Relaxed structures: YRh2Ga2

In YRh2Ga2, one Ga atom in 12 (4-fold site) was replaced by Al, In or Sn. All runs used one cell of 30 atoms, in which the atoms and the lattice relaxed.

YRh2Ga2 (Cmme), relaxed in r2SCAN:
{"group": "Cmme", "cell": {"a": 5.996, "b": 5.998, "c": 9.863}, "sites": [["Ga", "4b", 0.25, 0, 0.5], ["Ga", "4g", 0, 0.25, 0.874], ["Rh", "4a", 0.25, 0, 0], ["Rh", "4g", 0, 0.25, 0.6283], ["Y", "4g", 0, 0.25, 0.2369]]}

YRh2Ga2 (Cmme), relaxed in PBEsol:
{"group": "Cmme", "cell": {"a": 5.936, "b": 5.938, "c": 9.897}, "sites": [["Ga", "4b", 0.25, 0, 0.5], ["Ga", "4g", 0, 0.25, 0.8731], ["Rh", "4a", 0.25, 0, 0], ["Rh", "4g", 0, 0.25, 0.6297], ["Y", "4g", 0, 0.25, 0.2376]]}

YRh2Ga2 (Cmme), relaxed in HSE06:
{"group": "Cmme", "cell": {"a": 6.023, "b": 6.025, "c": 9.779}, "sites": [["Ga", "4b", 0.25, 0, 0.5], ["Ga", "4g", 0, 0.25, 0.1247], ["Rh", "4a", 0.25, 0, 0], ["Rh", "4g", 0, 0.25, 0.3721], ["Y", "4g", 0, 0.25, 0.7642]]}

YRh2Ga2 (Cmme), relaxed in HSE03:
{"group": "Cmme", "cell": {"a": 6.022, "b": 6.023, "c": 9.804}, "sites": [["Ga", "4b", 0.25, 0, 0.5], ["Ga", "4g", 0, 0.25, 0.1248], ["Rh", "4a", 0.25, 0, 0], ["Rh", "4g", 0, 0.25, 0.3719], ["Y", "4g", 0, 0.25, 0.7642]]}

Al substituting for Ga (4-fold site) in YRh2Ga2 (Cmme), 1 in 12, relaxed in r2SCAN:
{"group": "C222", "cell": {"a": 5.985, "b": 17.954, "c": 9.9}, "sites": [["Al", "2d", 0, 0, 0.5], ["Ga", "2c", 0, 0.5, 0.5], ["Ga", "4h", 0, 0.1649, 0.5], ["Ga", "4h", 0, 0.3346, 0.5], ["Ga", "4k", 0.25, 0.25, 0.8715], ["Ga", "8l", 0.2499, 0.0838, 0.125], ["Rh", "2a", 0, 0, 0], ["Rh", "2b", 0, 0.5, 0], ["Rh", "4g", 0, 0.1674, 0], ["Rh", "4g", 0, 0.3326, 0], ["Rh", "4k", 0.25, 0.25, 0.6262], ["Rh", "8l", 0.2484, 0.082, 0.3701], ["Y", "4k", 0.25, 0.25, 0.2385], ["Y", "8l", 0.2493, 0.0831, 0.7643]]}

Al substituting for Ga (4-fold site) in YRh2Ga2 (Cmme), 1 in 12, relaxed in PBEsol:
{"group": "C222", "cell": {"a": 5.923, "b": 17.773, "c": 9.936}, "sites": [["Al", "2d", 0, 0, 0.5], ["Ga", "2c", 0, 0.5, 0.5], ["Ga", "4h", 0, 0.1651, 0.5], ["Ga", "4h", 0, 0.3345, 0.5], ["Ga", "4k", 0.25, 0.25, 0.8706], ["Ga", "8l", 0.2498, 0.0838, 0.126], ["Rh", "2a", 0, 0, 0], ["Rh", "2b", 0, 0.5, 0], ["Rh", "4g", 0, 0.1674, 0], ["Rh", "4g", 0, 0.3326, 0], ["Rh", "4k", 0.25, 0.25, 0.6278], ["Rh", "8l", 0.2485, 0.0821, 0.3688], ["Y", "4k", 0.25, 0.25, 0.2393], ["Y", "8l", 0.2496, 0.0832, 0.7638]]}

Al substituting for Ga (4-fold site) in YRh2Ga2 (Cmme), 1 in 12, relaxed in HSE06:
{"group": "C222", "cell": {"a": 6.013, "b": 18.049, "c": 9.802}, "sites": [["Al", "2d", 0, 0, 0.5], ["Ga", "2c", 0, 0.5, 0.5], ["Ga", "4h", 0, 0.1657, 0.5], ["Ga", "4h", 0, 0.3344, 0.5], ["Ga", "4k", 0.25, 0.25, 0.874], ["Ga", "8l", 0.2497, 0.0835, 0.1243], ["Rh", "2a", 0, 0, 0], ["Rh", "2b", 0, 0.5, 0], ["Rh", "4g", 0, 0.167, 0], ["Rh", "4g", 0, 0.3331, 0], ["Rh", "4k", 0.25, 0.25, 0.6266], ["Rh", "8l", 0.2468, 0.0819, 0.3717], ["Y", "4k", 0.25, 0.25, 0.2364], ["Y", "8l", 0.2496, 0.0833, 0.7653]]}

Al substituting for Ga (4-fold site) in YRh2Ga2 (Cmme), 1 in 12, relaxed in HSE03:
{"group": "C222", "cell": {"a": 6.013, "b": 18.043, "c": 9.826}, "sites": [["Al", "2d", 0, 0, 0.5], ["Ga", "2c", 0, 0.5, 0.5], ["Ga", "4h", 0, 0.1656, 0.5], ["Ga", "4h", 0, 0.3344, 0.5], ["Ga", "4k", 0.25, 0.25, 0.8737], ["Ga", "8l", 0.2498, 0.0835, 0.1244], ["Rh", "2a", 0, 0, 0], ["Rh", "2b", 0, 0.5, 0], ["Rh", "4g", 0, 0.1671, 0], ["Rh", "4g", 0, 0.333, 0], ["Rh", "4k", 0.25, 0.25, 0.6268], ["Rh", "8l", 0.2469, 0.0819, 0.3714], ["Y", "4k", 0.25, 0.25, 0.2366], ["Y", "8l", 0.2496, 0.0833, 0.7653]]}

In substituting for Ga (4-fold site) in YRh2Ga2 (Cmme), 1 in 12, relaxed in r2SCAN:
{"group": "C222", "cell": {"a": 6.008, "b": 18.044, "c": 9.95}, "sites": [["Ga", "2c", 0, 0.5, 0.5], ["Ga", "4h", 0, 0.1673, 0.5], ["Ga", "4h", 0, 0.327, 0.5], ["Ga", "4k", 0.25, 0.25, 0.8783], ["Ga", "8l", 0.2488, 0.0824, 0.1259], ["In", "2d", 0, 0, 0.5], ["Rh", "2a", 0, 0, 0], ["Rh", "2b", 0, 0.5, 0], ["Rh", "4g", 0, 0.1659, 0], ["Rh", "4g", 0, 0.3343, 0], ["Rh", "4k", 0.25, 0.25, 0.6346], ["Rh", "8l", 0.2314, 0.4105, 0.3684], ["Y", "4k", 0.25, 0.25, 0.2327], ["Y", "8l", 0.2465, 0.4148, 0.7651]]}

In substituting for Ga (4-fold site) in YRh2Ga2 (Cmme), 1 in 12, relaxed in PBEsol:
{"group": "C222", "cell": {"a": 5.95, "b": 17.857, "c": 9.977}, "sites": [["Ga", "2c", 0, 0.5, 0.5], ["Ga", "4h", 0, 0.1674, 0.5], ["Ga", "4h", 0, 0.327, 0.5], ["Ga", "4k", 0.25, 0.25, 0.8778], ["Ga", "8l", 0.2488, 0.0823, 0.127], ["In", "2d", 0, 0, 0.5], ["Rh", "2a", 0, 0, 0], ["Rh", "2b", 0, 0.5, 0], ["Rh", "4g", 0, 0.1657, 0], ["Rh", "4g", 0, 0.3345, 0], ["Rh", "4k", 0.25, 0.25, 0.6362], ["Rh", "8l", 0.2314, 0.4104, 0.3673], ["Y", "4k", 0.25, 0.25, 0.2328], ["Y", "8l", 0.2471, 0.4149, 0.7642]]}

In substituting for Ga (4-fold site) in YRh2Ga2 (Cmme), 1 in 12, relaxed in HSE06:
{"group": "C222", "cell": {"a": 6.033, "b": 18.133, "c": 9.86}, "sites": [["Ga", "2c", 0, 0.5, 0.5], ["Ga", "4h", 0, 0.1671, 0.5], ["Ga", "4h", 0, 0.3268, 0.5], ["Ga", "4k", 0.25, 0.25, 0.8798], ["Ga", "8l", 0.2489, 0.0824, 0.1246], ["In", "2d", 0, 0, 0.5], ["Rh", "2a", 0, 0, 0], ["Rh", "2b", 0, 0.5, 0], ["Rh", "4g", 0, 0.1658, 0], ["Rh", "4g", 0, 0.3343, 0], ["Rh", "4k", 0.25, 0.25, 0.6344], ["Rh", "8l", 0.2307, 0.4105, 0.369], ["Y", "4k", 0.25, 0.25, 0.2318], ["Y", "8l", 0.2463, 0.4147, 0.7658]]}

In substituting for Ga (4-fold site) in YRh2Ga2 (Cmme), 1 in 12, relaxed in HSE03:
{"group": "C222", "cell": {"a": 6.033, "b": 18.125, "c": 9.885}, "sites": [["Ga", "2c", 0, 0.5, 0.5], ["Ga", "4h", 0, 0.1671, 0.5], ["Ga", "4h", 0, 0.3271, 0.5], ["Ga", "4k", 0.25, 0.25, 0.8794], ["Ga", "8l", 0.2488, 0.0824, 0.1247], ["In", "2d", 0, 0, 0.5], ["Rh", "2a", 0, 0, 0], ["Rh", "2b", 0, 0.5, 0], ["Rh", "4g", 0, 0.1659, 0], ["Rh", "4g", 0, 0.3343, 0], ["Rh", "4k", 0.25, 0.25, 0.6344], ["Rh", "8l", 0.2311, 0.4106, 0.3687], ["Y", "4k", 0.25, 0.25, 0.2319], ["Y", "8l", 0.2462, 0.4147, 0.766]]}

Sn substituting for Ga (4-fold site) in YRh2Ga2 (Cmme), 1 in 12, relaxed in r2SCAN:
{"group": "C222", "cell": {"a": 6.018, "b": 18.085, "c": 9.911}, "sites": [["Ga", "2c", 0, 0.5, 0.5], ["Ga", "4h", 0, 0.1686, 0.5], ["Ga", "4h", 0, 0.3274, 0.5], ["Ga", "4k", 0.25, 0.25, 0.8791], ["Ga", "8l", 0.2495, 0.0823, 0.1262], ["Rh", "2a", 0, 0, 0], ["Rh", "2b", 0, 0.5, 0], ["Rh", "4g", 0, 0.1656, 0], ["Rh", "4g", 0, 0.3345, 0], ["Rh", "4k", 0.25, 0.25, 0.6349], ["Rh", "8l", 0.2346, 0.4111, 0.37], ["Sn", "2d", 0, 0, 0.5], ["Y", "4k", 0.25, 0.25, 0.2324], ["Y", "8l", 0.2475, 0.4147, 0.764]]}

Sn substituting for Ga (4-fold site) in YRh2Ga2 (Cmme), 1 in 12, relaxed in PBEsol:
{"group": "C222", "cell": {"a": 5.958, "b": 17.92, "c": 9.932}, "sites": [["Ga", "2c", 0, 0.5, 0.5], ["Ga", "4h", 0, 0.1689, 0.5], ["Ga", "4h", 0, 0.327, 0.5], ["Ga", "4k", 0.25, 0.25, 0.8793], ["Ga", "8l", 0.2494, 0.082, 0.1276], ["Rh", "2a", 0, 0, 0], ["Rh", "2b", 0, 0.5, 0], ["Rh", "4g", 0, 0.1651, 0], ["Rh", "4g", 0, 0.335, 0], ["Rh", "4k", 0.25, 0.25, 0.6369], ["Rh", "8l", 0.2347, 0.4109, 0.3694], ["Sn", "2d", 0, 0, 0.5], ["Y", "4k", 0.25, 0.25, 0.2318], ["Y", "8l", 0.2478, 0.4146, 0.7632]]}

Sn substituting for Ga (4-fold site) in YRh2Ga2 (Cmme), 1 in 12, relaxed in HSE06:
{"group": "C222", "cell": {"a": 6.042, "b": 18.157, "c": 9.825}, "sites": [["Ga", "2c", 0, 0.5, 0.5], ["Ga", "4h", 0, 0.1681, 0.5], ["Ga", "4h", 0, 0.3276, 0.5], ["Ga", "4k", 0.25, 0.25, 0.8799], ["Ga", "8l", 0.2498, 0.0825, 0.1245], ["Rh", "2a", 0, 0, 0], ["Rh", "2b", 0, 0.5, 0], ["Rh", "4g", 0, 0.1657, 0], ["Rh", "4g", 0, 0.3342, 0], ["Rh", "4k", 0.25, 0.25, 0.6339], ["Rh", "8l", 0.2345, 0.4115, 0.3703], ["Sn", "2d", 0, 0, 0.5], ["Y", "4k", 0.25, 0.25, 0.2319], ["Y", "8l", 0.2482, 0.4148, 0.7645]]}

Sn substituting for Ga (4-fold site) in YRh2Ga2 (Cmme), 1 in 12, relaxed in HSE03:
{"group": "C222", "cell": {"a": 6.041, "b": 18.154, "c": 9.85}, "sites": [["Ga", "2c", 0, 0.5, 0.5], ["Ga", "4h", 0, 0.1682, 0.5], ["Ga", "4h", 0, 0.3278, 0.5], ["Ga", "4k", 0.25, 0.25, 0.8797], ["Ga", "8l", 0.2497, 0.0825, 0.1247], ["Rh", "2a", 0, 0, 0], ["Rh", "2b", 0, 0.5, 0], ["Rh", "4g", 0, 0.1658, 0], ["Rh", "4g", 0, 0.3342, 0], ["Rh", "4k", 0.25, 0.25, 0.6341], ["Rh", "8l", 0.2349, 0.4115, 0.3701], ["Sn", "2d", 0, 0, 0.5], ["Y", "4k", 0.25, 0.25, 0.232], ["Y", "8l", 0.2479, 0.4148, 0.7647]]}
